Trigonal SrTiNi2Bi2 from first principles

SrTiNi2Bi2 was derived from SrTiNi2Sb2 (R3m; itself made from LuNiSb by substitution) by replacing Sb by Bi.

How was it computed?
The geometry is from PBEsol (VASP, 450 eV cutoff) under symmetry constraints. Values from the machine-learned potential PET-OMat-S follow a separate relaxation.

Computing times, on virtual CPUs of a shared server
Method | k-points | One run
PBEsol (VASP) | 11×11×11 | 2.2 min on 4 CPUs
r2SCAN+rVV10 (VASP) | 11×11×11 | 8 min on 8 CPUs
PET-OMat-S | n/a | under 1 s on 1 CPU
One run is the wall time to compute the 6-atom cell from scratch, at fixed geometry with those k-points, plus any analysis of its bands, orbitals and charges, which differs between methods.

The density of states is a broadened average over interpolated bands, and can be 20% or more from the value at the Fermi level itself. The orbitals' densities at the program's own Fermi level add up to more than the PBEsol density of states. Two such values in three are over 10% too low, and some by half. The properties listed below are for a state with no moment on Ni.

Where are the atoms?
The crystal is trigonal (R3m). Its primitive cell in extended XYZ format, in Å:
6
Lattice="2.1857 -3.7857 0 -4.3713 0 0 0 2.5238 -7.9684" pbc="T T T"
Ti 0 0 -5.9
Ni 0 0 -3.61
Ni -2.186 1.262 -6.703
Sr -2.186 -1.262 -1.914
Bi -2.186 -1.262 -7.617
Bi -2.186 1.262 -4.138

What does the calculation predict?
Property | PBEsol | PET-OMat-S
Formation energy (eV/atom) | −0.395 | −0.337
Volume per atom (Å³) | 21.98 | 23.07
Bulk modulus (GPa) | n/a | 61
Density of states at E_F (states/eV per atom) | 0.27 | n/a

It has no band gap in PBEsol, and the states at the Fermi level are mainly Ti d and Ni d.

What is known of its stability?
At 0 K, PET-OMat-S finds no imaginary vibration in a supercell of 24 atoms.